Relaxed structures: Ba2VS4

In Ba2VS4, one V atom in 4 was replaced by Cr, Nb or In. All runs used one cell of 28 atoms, in which the atoms and the lattice relaxed.

Ba2VS4 (P21/m), spin-polarized, relaxed in HSE06:
{"group": "P2_1/m", "cell": {"a": 6.91, "b": 6.689, "c": 8.922, "beta": 108.61}, "sites": [["Ba", "2e", 0.2088, 0.75, 0.4254], ["Ba", "2e", 0.2857, 0.75, 0.9575], ["S", "2e", 0.081, 0.25, 0.3549], ["S", "2e", 0.1309, 0.25, 0.9533], ["S", "4f", 0.498, 0.0016, 0.7282], ["V", "2e", 0.2899, 0.25, 0.2105]]}

Ba2VS4 (P21/m), spin-polarized, relaxed in HSE12:
{"group": "P2_1/m", "cell": {"a": 6.898, "b": 6.686, "c": 8.918, "beta": 108.65}, "sites": [["Ba", "2e", 0.2081, 0.75, 0.425], ["Ba", "2e", 0.2862, 0.75, 0.9578], ["S", "2e", 0.081, 0.25, 0.3548], ["S", "2e", 0.1314, 0.25, 0.9536], ["S", "4f", 0.4976, 0.0013, 0.7279], ["V", "2e", 0.2902, 0.25, 0.2107]]}

Cr substituting for V in Ba2VS4 (P21/m), 1 in 4, spin-polarized, relaxed in r2SCAN:
28
Lattice="3.9291 0 8.4747 -6.8253 6.6913 0.0268 -6.8253 -6.6913 0.0268" pbc="T T T"
Ba -2.091 1.666 0.342
S -7.947 -1.673 0.408
Ba -8.916 1.68 0.369
S -7.873 5.018 0.415
V -5.435 -5.016 1.829
V -5.435 1.67 1.829
S -4.149 -3.326 2.347
S -4.149 -0.02 2.347
S -10.985 -0.018 2.387
S -4.16 3.364 2.361
S -7.298 1.662 3.039
S -0.473 1.683 3.012
Ba -6.649 -1.673 3.627
Ba -6.684 5.018 3.593
Ba -3.053 -5.023 4.932
Ba -3.053 1.678 4.932
S -9.252 -1.673 5.521
S -2.447 -1.673 5.471
S 1.244 0.017 6.146
S -5.525 -3.348 6.186
S -5.525 0.002 6.186
S -5.581 3.329 6.173
Cr -4.258 -1.673 6.709
V -4.294 5.018 6.699
S -1.837 -5.013 8.108
Ba -0.837 -1.673 8.149
S -1.837 1.667 8.108
Ba -7.601 -1.673 8.173

Cr substituting for V in Ba2VS4 (P21/m), 1 in 4, spin-polarized, relaxed in PBEsol:
28
Lattice="3.6983 0 8.3668 -6.5814 6.5208 0.0992 -6.5814 -6.5208 0.0992" pbc="T T T"
Ba -2.019 1.647 0.332
Ba -8.601 1.613 0.432
S -7.728 -1.63 0.5
S -7.66 4.891 0.49
V -5.237 -4.891 1.892
V -5.237 1.631 1.892
S -3.986 -3.209 2.413
S -3.986 -0.052 2.413
S -3.988 3.309 2.427
S -10.57 -0.048 2.526
S -0.482 1.626 3.016
S -7.063 1.634 3.115
Ba -6.501 -1.63 3.624
Ba -6.515 4.891 3.596
Ba -2.963 -4.854 4.973
Ba -2.963 1.594 4.973
S -2.379 -1.63 5.429
S -9.002 -1.63 5.559
S 1.095 0.051 6.05
S -5.487 3.21 6.149
S -5.475 -3.289 6.158
S -5.475 0.028 6.158
Cr -4.191 -1.63 6.672
V -4.239 4.891 6.675
S -1.78 -4.891 8.067
Ba -0.905 -1.63 8.121
S -1.78 1.63 8.067
Ba -7.387 -1.63 8.197

Cr substituting for V in Ba2VS4 (P21/m), 1 in 4, spin-polarized, relaxed in HSE06:
28
Lattice="4.0188 0 8.4733 -6.8855 6.6904 -0.0176 -6.8855 -6.6904 -0.0176" pbc="T T T"
Ba -8.978 1.679 0.329
Ba -2.092 1.666 0.346
S -7.991 -1.673 0.359
S -7.917 5.018 0.369
V -5.492 -5.016 1.769
V -5.492 1.671 1.769
S -4.201 -3.334 2.286
S -11.096 -0.011 2.279
S -4.201 -0.012 2.286
S -4.21 3.356 2.296
S -7.348 1.663 2.986
S -0.463 1.682 3.004
Ba -6.642 -1.673 3.612
Ba -6.677 5.018 3.575
Ba -3.088 -5.026 4.859
Ba -3.088 1.681 4.859
S -9.293 -1.673 5.438
S -2.43 -1.673 5.436
S -5.559 3.336 6.146
S -5.506 -3.34 6.155
S -5.506 -0.005 6.155
S 1.326 0.009 6.163
Cr -4.233 -1.673 6.677
V -4.266 5.018 6.669
S -1.826 -5.01 8.064
Ba -7.635 -1.673 8.08
Ba -0.798 -1.673 8.102
S -1.826 1.665 8.064

Cr substituting for V in Ba2VS4 (P21/m), 1 in 4, spin-polarized, relaxed in HSE12:
28
Lattice="4.0079 0 8.4642 -6.8757 6.6885 -0.0133 -6.8757 -6.6885 -0.0133" pbc="T T T"
Ba -8.968 1.679 0.333
Ba -2.093 1.666 0.346
S -7.981 -1.672 0.363
S -7.908 5.016 0.373
V -5.485 -5.015 1.772
V -5.485 1.671 1.772
S -4.195 -3.335 2.289
S -11.081 -0.009 2.286
S -4.195 -0.009 2.289
S -4.205 3.353 2.3
S -7.339 1.662 2.987
S -0.463 1.682 3
Ba -6.64 -1.672 3.608
Ba -6.673 5.016 3.574
Ba -3.082 -5.023 4.86
Ba -3.082 1.679 4.86
S -9.284 -1.672 5.441
S -2.43 -1.672 5.435
S -5.556 3.338 6.142
S -5.504 -3.339 6.151
S -5.504 -0.005 6.151
S 1.32 0.006 6.156
Cr -4.233 -1.672 6.673
V -4.264 5.016 6.665
S -1.827 -5.008 8.06
Ba -7.627 -1.672 8.081
Ba -0.798 -1.672 8.098
S -1.827 1.664 8.06

Nb substituting for V in Ba2VS4 (P21/m), 1 in 4, spin-polarized, relaxed in r2SCAN:
28
Lattice="4.0211 0 8.4595 -6.9351 6.7607 0.0033 -6.9351 -6.7607 0.0033" pbc="T T T"
Ba -2.125 1.566 0.382
Ba -9.06 1.815 0.386
S -7.949 -1.69 0.491
S -8.041 5.071 0.491
V -5.551 -5.051 1.776
V -5.551 1.671 1.776
S -11.174 0.001 2.24
S -4.239 3.379 2.237
S -4.26 -3.368 2.349
S -4.26 -0.012 2.349
S -7.404 1.655 3.018
S -0.468 1.725 3.015
Ba -6.772 -1.69 3.569
Ba -6.657 5.071 3.583
Ba -3.099 -5.216 4.853
Ba -3.099 1.835 4.853
S -9.319 -1.69 5.38
S -2.405 -1.69 5.424
S 1.333 0.022 6.143
S -5.602 3.358 6.146
S -5.621 -3.446 6.175
S -5.621 0.065 6.175
Nb -4.297 -1.69 6.706
V -4.269 5.071 6.683
S -1.912 -5.024 8.04
S -1.912 1.643 8.04
Ba -7.87 -1.69 8.12
Ba -0.68 -1.69 8.12

Nb substituting for V in Ba2VS4 (P21/m), 1 in 4, spin-polarized, relaxed in PBEsol:
28
Lattice="3.8181 0 8.3686 -6.7085 6.5741 0.0619 -6.7085 -6.5741 0.0619" pbc="T T T"
Ba -2.055 1.567 0.384
Ba -8.764 1.72 0.446
S -7.825 4.931 0.511
S -7.758 -1.644 0.561
V -5.374 -4.915 1.825
V -5.374 1.628 1.825
S -4.08 3.318 2.315
S -4.093 -3.244 2.393
S -10.789 -0.031 2.377
S -4.093 -0.043 2.393
S -0.484 1.657 3.029
S -7.193 1.63 3.091
Ba -6.601 -1.644 3.572
Ba -6.509 4.931 3.571
Ba -3.004 -5.02 4.872
Ba -3.004 1.733 4.872
S -9.086 -1.644 5.444
S -2.343 -1.644 5.396
S -5.561 -3.391 6.127
S 1.202 0.035 6.062
S -5.561 0.104 6.127
S -5.507 3.252 6.124
Nb -4.239 -1.644 6.668
V -4.214 4.931 6.653
S -1.839 -4.881 7.991
S -1.839 1.594 7.991
Ba -0.747 -1.644 8.111
Ba -7.646 -1.644 8.163

Nb substituting for V in Ba2VS4 (P21/m), 1 in 4, spin-polarized, relaxed in HSE06:
28
Lattice="4.0922 0 8.4537 -6.985 6.7797 -0.0313 -6.985 -6.7797 -0.0313" pbc="T T T"
Ba -9.112 1.845 0.343
Ba -2.127 1.545 0.375
S -7.956 -1.695 0.45
S -8.086 5.085 0.496
V -5.599 -5.063 1.728
V -5.599 1.674 1.728
S -11.275 0.014 2.15
S -4.29 3.376 2.181
S -4.308 -3.393 2.298
S -4.308 0.003 2.298
S -7.441 1.638 2.961
S -0.456 1.751 2.993
Ba -6.773 -1.695 3.548
Ba -6.659 5.085 3.577
Ba -3.143 -5.266 4.798
Ba -3.143 1.876 4.798
S -9.327 -1.695 5.293
S -2.396 -1.695 5.399
S 1.381 0.024 6.145
S -5.604 3.366 6.114
S -5.594 -3.444 6.163
S -5.594 0.054 6.163
Nb -4.271 -1.695 6.684
V -4.239 5.085 6.663
S -1.91 -5.053 8.012
Ba -7.919 -1.695 8.044
S -1.91 1.663 8.012
Ba -0.633 -1.695 8.062

Nb substituting for V in Ba2VS4 (P21/m), 1 in 4, spin-polarized, relaxed in HSE12:
28
Lattice="4.0822 0 8.4454 -6.9758 6.7789 -0.0275 -6.9758 -6.7789 -0.0275" pbc="T T T"
Ba -9.103 1.844 0.346
Ba -2.127 1.545 0.374
S -7.947 -1.695 0.452
S -8.075 5.084 0.501
V -5.593 -5.063 1.731
V -5.593 1.673 1.731
S -11.261 0.017 2.157
S -4.285 3.372 2.184
S -4.303 -3.394 2.3
S -4.303 0.005 2.3
S -7.432 1.636 2.962
S -0.456 1.753 2.989
Ba -6.767 -1.695 3.546
Ba -6.655 5.084 3.576
Ba -3.138 -5.262 4.798
Ba -3.138 1.873 4.798
S -9.315 -1.695 5.296
S -2.398 -1.695 5.398
S 1.373 0.026 6.137
S -5.603 3.363 6.11
S -5.59 -3.44 6.159
S -5.59 0.051 6.159
Nb -4.27 -1.695 6.68
V -4.24 5.084 6.658
S -1.91 -5.052 8.009
Ba -7.908 -1.695 8.045
S -1.91 1.662 8.009
Ba -0.633 -1.695 8.057

In substituting for V in Ba2VS4 (P21/m), 1 in 4, spin-polarized, relaxed in r2SCAN:
28
Lattice="3.9678 0 8.4535 -6.8793 6.7995 0.0205 -6.8793 -6.7995 0.0205" pbc="T T T"
Ba -8.993 1.621 0.397
Ba -2.114 1.779 0.376
S -7.879 5.1 0.392
S -7.947 -1.7 0.673
V -5.535 -5.102 1.773
V -5.535 1.702 1.773
S -4.25 -3.406 2.325
S -11.103 0.008 2.299
S -4.25 0.006 2.325
S -4.224 3.392 2.278
S -0.447 1.631 3.041
S -7.327 1.769 3.062
Ba -6.666 -1.7 3.635
Ba -6.614 5.1 3.573
Ba -3.113 -4.998 4.876
Ba -3.113 1.598 4.876
S -2.217 -1.7 5.344
S -9.403 -1.7 5.493
S -5.716 -3.565 6.129
S -5.716 0.165 6.129
S 1.361 -0.025 6.198
S -5.519 3.424 6.219
In -4.248 -1.7 6.685
V -4.295 5.1 6.718
S -1.862 -5.072 8.04
S -1.862 1.672 8.04
Ba -7.588 -1.7 8.089
Ba -0.898 -1.7 8.166

In substituting for V in Ba2VS4 (P21/m), 1 in 4, spin-polarized, relaxed in PBEsol:
28
Lattice="3.8111 0 8.3592 -6.6972 6.5996 0.0624 -6.6972 -6.5996 0.0624" pbc="T T T"
Ba -2.054 1.674 0.348
Ba -8.751 1.626 0.411
S -7.71 4.95 0.456
S -7.791 -1.65 0.717
V -5.347 -4.951 1.827
V -5.347 1.651 1.827
S -4.07 3.323 2.337
S -4.092 -3.266 2.363
S -10.767 -0.023 2.399
S -4.092 -0.034 2.363
S -0.45 1.585 3.001
S -7.147 1.715 3.063
Ba -6.552 -1.65 3.639
Ba -6.5 4.95 3.557
Ba -3.029 -4.89 4.898
Ba -3.029 1.59 4.898
S -2.191 -1.65 5.304
S -9.168 -1.65 5.477
S -5.666 -3.506 6.077
S 1.212 0.012 6.089
S -5.666 0.206 6.077
S -5.485 3.288 6.151
In -4.208 -1.65 6.641
V -4.248 4.95 6.665
S -1.828 -4.908 8.012
S -1.828 1.608 8.012
Ba -7.449 -1.65 8.069
Ba -0.913 -1.65 8.098
